Relaxed structures: Zr2Pd2LiAg

In Zr2Pd2LiAg, every Zr atom was replaced by Ti, Nb or Hf. Each began in the structure of Zr2Pd2LiAg, and the atoms and the lattice relaxed within its symmetry.

Zr2Pd2LiAg (Amm2), relaxed in LDA (VASP):
{"group": "Amm2", "cell": {"a": 4.831, "b": 4.85, "c": 8.582}, "sites": [["Ag", "2a", 0, 0, 0.3295], ["Li", "2b", 0.5, 0, 0.8119], ["Pd", "2a", 0, 0, 0.663], ["Pd", "2b", 0.5, 0, 0.15], ["Zr", "2a", 0, 0, 0.0054], ["Zr", "2b", 0.5, 0, 0.4966]]}

Zr2Pd2LiAg (Amm2), relaxed in BEEF-vdW (VASP):
{"group": "Amm2", "cell": {"a": 4.953, "b": 4.968, "c": 8.871}, "sites": [["Ag", "2a", 0, 0, 0.33], ["Li", "2b", 0.5, 0, 0.8117], ["Pd", "2a", 0, 0, 0.6636], ["Pd", "2b", 0.5, 0, 0.1491], ["Zr", "2a", 0, 0, 0.0059], ["Zr", "2b", 0.5, 0, 0.496]]}

Zr2Pd2LiAg (Amm2), relaxed in r2SCAN+D3(BJ)-ATM (our DFT code):
{"group": "Amm2", "cell": {"a": 4.893, "b": 4.911, "c": 8.712}, "sites": [["Ag", "2a", 0, 0, 0.3298], ["Li", "2b", 0.5, 0, 0.8116], ["Pd", "2a", 0, 0, 0.6637], ["Pd", "2b", 0.5, 0, 0.1483], ["Zr", "2a", 0, 0, 0.0063], ["Zr", "2b", 0.5, 0, 0.4966]]}

Zr2Pd2LiAg (Amm2), relaxed in WC (SIESTA):
{"group": "Amm2", "cell": {"a": 4.867, "b": 4.882, "c": 8.721}, "sites": [["Ag", "2a", 0, 0, 0.3292], ["Li", "2b", 0.5, 0, 0.8118], ["Pd", "2a", 0, 0, 0.6631], ["Pd", "2b", 0.5, 0, 0.15], ["Zr", "2a", 0, 0, 0.0058], ["Zr", "2b", 0.5, 0, 0.4965]]}

Ti2Pd2LiAg (Amm2), relaxed in PBEsol (our DFT code):
{"group": "Amm2", "cell": {"a": 4.618, "b": 4.641, "c": 8.504}, "sites": [["Ag", "2a", 0, 0, 0.3326], ["Li", "2b", 0.5, 0, 0.815], ["Pd", "2a", 0, 0, 0.659], ["Pd", "2b", 0.5, 0, 0.1446], ["Ti", "2a", 0, 0, 0.0077], ["Ti", "2b", 0.5, 0, 0.4976]]}

Ti2Pd2LiAg (Amm2), relaxed in LDA (VASP):
{"group": "Amm2", "cell": {"a": 4.578, "b": 4.604, "c": 8.397}, "sites": [["Ag", "2a", 0, 0, 0.3327], ["Li", "2b", 0.5, 0, 0.8149], ["Pd", "2a", 0, 0, 0.6596], ["Pd", "2b", 0.5, 0, 0.1445], ["Ti", "2a", 0, 0, 0.0072], ["Ti", "2b", 0.5, 0, 0.4975]]}

Ti2Pd2LiAg (Amm2), relaxed in BEEF-vdW (VASP):
{"group": "Amm2", "cell": {"a": 4.704, "b": 4.727, "c": 8.704}, "sites": [["Ag", "2a", 0, 0, 0.3331], ["Li", "2b", 0.5, 0, 0.8147], ["Pd", "2a", 0, 0, 0.6595], ["Pd", "2b", 0.5, 0, 0.1432], ["Ti", "2a", 0, 0, 0.008], ["Ti", "2b", 0.5, 0, 0.4978]]}

Ti2Pd2LiAg (Amm2), relaxed in r2SCAN+D3(BJ)-ATM (our DFT code):
{"group": "Amm2", "cell": {"a": 4.633, "b": 4.66, "c": 8.538}, "sites": [["Ag", "2a", 0, 0, 0.333], ["Li", "2b", 0.5, 0, 0.8143], ["Pd", "2a", 0, 0, 0.66], ["Pd", "2b", 0.5, 0, 0.1431], ["Ti", "2a", 0, 0, 0.0082], ["Ti", "2b", 0.5, 0, 0.4978]]}

Ti2Pd2LiAg (Amm2), relaxed in WC (SIESTA):
{"group": "Amm2", "cell": {"a": 4.62, "b": 4.641, "c": 8.558}, "sites": [["Ag", "2a", 0, 0, 0.3326], ["Li", "2b", 0.5, 0, 0.8149], ["Pd", "2a", 0, 0, 0.6588], ["Pd", "2b", 0.5, 0, 0.144], ["Ti", "2a", 0, 0, 0.008], ["Ti", "2b", 0.5, 0, 0.4981]]}

Nb2Pd2LiAg (Amm2), unstable to distortion according to a learned potential, relaxed in PBEsol (our DFT code):
{"group": "Amm2", "cell": {"a": 4.63, "b": 4.638, "c": 8.735}, "sites": [["Ag", "2a", 0, 0, 0.3229], ["Li", "2b", 0.5, 0, 0.8143], ["Nb", "2a", 0, 0, 0.9997], ["Nb", "2b", 0.5, 0, 0.4943], ["Pd", "2a", 0, 0, 0.6649], ["Pd", "2b", 0.5, 0, 0.1603]]}

Nb2Pd2LiAg (Amm2), unstable to distortion according to a learned potential, relaxed in LDA (VASP):
{"group": "Amm2", "cell": {"a": 4.602, "b": 4.612, "c": 8.673}, "sites": [["Ag", "2a", 0, 0, 0.3221], ["Li", "2b", 0.5, 0, 0.8138], ["Nb", "2a", 0, 0, 0.9988], ["Nb", "2b", 0.5, 0, 0.4943], ["Pd", "2a", 0, 0, 0.6659], ["Pd", "2b", 0.5, 0, 0.1615]]}

Nb2Pd2LiAg (Amm2), unstable to distortion according to a learned potential, relaxed in BEEF-vdW (VASP):
{"group": "Amm2", "cell": {"a": 4.679, "b": 4.686, "c": 9.036}, "sites": [["Ag", "2a", 0, 0, 0.3232], ["Li", "2b", 0.5, 0, 0.8136], ["Nb", "2a", 0, 0, 0.9996], ["Nb", "2b", 0.5, 0, 0.4942], ["Pd", "2a", 0, 0, 0.6652], ["Pd", "2b", 0.5, 0, 0.1607]]}

Nb2Pd2LiAg (Amm2), unstable to distortion according to a learned potential, relaxed in r2SCAN+D3(BJ)-ATM (our DFT code):
{"group": "Amm2", "cell": {"a": 4.643, "b": 4.649, "c": 8.786}, "sites": [["Ag", "2a", 0, 0, 0.3228], ["Li", "2b", 0.5, 0, 0.8137], ["Nb", "2a", 0, 0, 0.9997], ["Nb", "2b", 0.5, 0, 0.4933], ["Pd", "2a", 0, 0, 0.6659], ["Pd", "2b", 0.5, 0, 0.161]]}

Nb2Pd2LiAg (Amm2), unstable to distortion according to a learned potential, relaxed in WC (SIESTA):
{"group": "Amm2", "cell": {"a": 4.624, "b": 4.633, "c": 8.828}, "sites": [["Ag", "2a", 0, 0, 0.3231], ["Li", "2b", 0.5, 0, 0.8133], ["Nb", "2a", 0, 0, 0.9999], ["Nb", "2b", 0.5, 0, 0.4946], ["Pd", "2a", 0, 0, 0.6653], ["Pd", "2b", 0.5, 0, 0.1602]]}

Hf2Pd2LiAg (Amm2), relaxed in PBEsol (our DFT code):
{"group": "Amm2", "cell": {"a": 4.824, "b": 4.841, "c": 8.65}, "sites": [["Ag", "2a", 0, 0, 0.3299], ["Hf", "2a", 0, 0, 0.0052], ["Hf", "2b", 0.5, 0, 0.4967], ["Li", "2b", 0.5, 0, 0.8128], ["Pd", "2a", 0, 0, 0.6629], ["Pd", "2b", 0.5, 0, 0.149]]}

Hf2Pd2LiAg (Amm2), relaxed in LDA (VASP):
{"group": "Amm2", "cell": {"a": 4.778, "b": 4.799, "c": 8.543}, "sites": [["Ag", "2a", 0, 0, 0.3302], ["Hf", "2a", 0, 0, 0.0052], ["Hf", "2b", 0.5, 0, 0.4966], ["Li", "2b", 0.5, 0, 0.8126], ["Pd", "2a", 0, 0, 0.6632], ["Pd", "2b", 0.5, 0, 0.1485]]}

Hf2Pd2LiAg (Amm2), relaxed in BEEF-vdW (VASP):
{"group": "Amm2", "cell": {"a": 4.899, "b": 4.917, "c": 8.828}, "sites": [["Ag", "2a", 0, 0, 0.3304], ["Hf", "2a", 0, 0, 0.0052], ["Hf", "2b", 0.5, 0, 0.4966], ["Li", "2b", 0.5, 0, 0.8131], ["Pd", "2a", 0, 0, 0.6633], ["Pd", "2b", 0.5, 0, 0.1477]]}

Hf2Pd2LiAg (Amm2), relaxed in r2SCAN+D3(BJ)-ATM (our DFT code):
{"group": "Amm2", "cell": {"a": 4.838, "b": 4.857, "c": 8.69}, "sites": [["Ag", "2a", 0, 0, 0.3302], ["Hf", "2a", 0, 0, 0.0056], ["Hf", "2b", 0.5, 0, 0.4966], ["Li", "2b", 0.5, 0, 0.8124], ["Pd", "2a", 0, 0, 0.6637], ["Pd", "2b", 0.5, 0, 0.1478]]}

Hf2Pd2LiAg (Amm2), relaxed in HSE06 (our DFT code):
{"group": "Amm2", "cell": {"a": 4.86, "b": 4.874, "c": 8.758}, "sites": [["Ag", "2a", 0, 0, 0.3295], ["Hf", "2a", 0, 0, 0.006], ["Hf", "2b", 0.5, 0, 0.4978], ["Li", "2b", 0.5, 0, 0.8131], ["Pd", "2a", 0, 0, 0.6617], ["Pd", "2b", 0.5, 0, 0.1484]]}

Hf2Pd2LiAg (Amm2), relaxed in WC (SIESTA):
{"group": "Amm2", "cell": {"a": 4.819, "b": 4.836, "c": 8.684}, "sites": [["Ag", "2a", 0, 0, 0.3299], ["Hf", "2a", 0, 0, 0.0056], ["Hf", "2b", 0.5, 0, 0.4969], ["Li", "2b", 0.5, 0, 0.8124], ["Pd", "2a", 0, 0, 0.6632], ["Pd", "2b", 0.5, 0, 0.1484]]}

Nb2Pd2LiAg (Amm2), held on the lattice of Zr2Pd2LiAg, relaxed in r2SCAN (our DFT code):
{"group": "Amm2", "cell": {"a": 4.91, "b": 4.929, "c": 8.741}, "sites": [["Ag", "2a", 0, 0, 0.3252], ["Li", "2b", 0.5, 0, 0.8168], ["Nb", "2a", 0, 0, 0.0032], ["Nb", "2b", 0.5, 0, 0.4922], ["Pd", "2a", 0, 0, 0.6631], ["Pd", "2b", 0.5, 0, 0.1558]]}

Nb2Pd2LiAg (Amm2), held on the lattice of Zr2Pd2LiAg, relaxed in PBEsol (our DFT code):
{"group": "Amm2", "cell": {"a": 4.866, "b": 4.883, "c": 8.676}, "sites": [["Ag", "2a", 0, 0, 0.325], ["Li", "2b", 0.5, 0, 0.8171], ["Nb", "2a", 0, 0, 0.0028], ["Nb", "2b", 0.5, 0, 0.4934], ["Pd", "2a", 0, 0, 0.6622], ["Pd", "2b", 0.5, 0, 0.156]]}

Nb2Pd2LiAg (Amm2), held on the lattice of Zr2Pd2LiAg, relaxed in LDA (VASP):
{"group": "Amm2", "cell": {"a": 4.831, "b": 4.85, "c": 8.582}, "sites": [["Ag", "2a", 0, 0, 0.3243], ["Li", "2b", 0.5, 0, 0.8169], ["Nb", "2a", 0, 0, 0.0013], ["Nb", "2b", 0.5, 0, 0.4933], ["Pd", "2a", 0, 0, 0.6634], ["Pd", "2b", 0.5, 0, 0.1572]]}

Nb2Pd2LiAg (Amm2), held on the lattice of Zr2Pd2LiAg, relaxed in BEEF-vdW (VASP):
{"group": "Amm2", "cell": {"a": 4.953, "b": 4.969, "c": 8.865}, "sites": [["Ag", "2a", 0, 0, 0.3256], ["Li", "2b", 0.5, 0, 0.8176], ["Nb", "2a", 0, 0, 0.0014], ["Nb", "2b", 0.5, 0, 0.4931], ["Pd", "2a", 0, 0, 0.663], ["Pd", "2b", 0.5, 0, 0.1557]]}

Nb2Pd2LiAg (Amm2), held on the lattice of Zr2Pd2LiAg, relaxed in r2SCAN+D3(BJ)-ATM (our DFT code):
{"group": "Amm2", "cell": {"a": 4.893, "b": 4.911, "c": 8.714}, "sites": [["Ag", "2a", 0, 0, 0.325], ["Li", "2b", 0.5, 0, 0.8168], ["Nb", "2a", 0, 0, 0.0026], ["Nb", "2b", 0.5, 0, 0.492], ["Pd", "2a", 0, 0, 0.6636], ["Pd", "2b", 0.5, 0, 0.1565]]}

Nb2Pd2LiAg (Amm2), held on the lattice of Zr2Pd2LiAg, relaxed in WC (SIESTA):
{"group": "Amm2", "cell": {"a": 4.868, "b": 4.882, "c": 8.721}, "sites": [["Ag", "2a", 0, 0, 0.3255], ["Li", "2b", 0.5, 0, 0.8165], ["Nb", "2a", 0, 0, 0.0029], ["Nb", "2b", 0.5, 0, 0.4936], ["Pd", "2a", 0, 0, 0.6625], ["Pd", "2b", 0.5, 0, 0.1554]]}
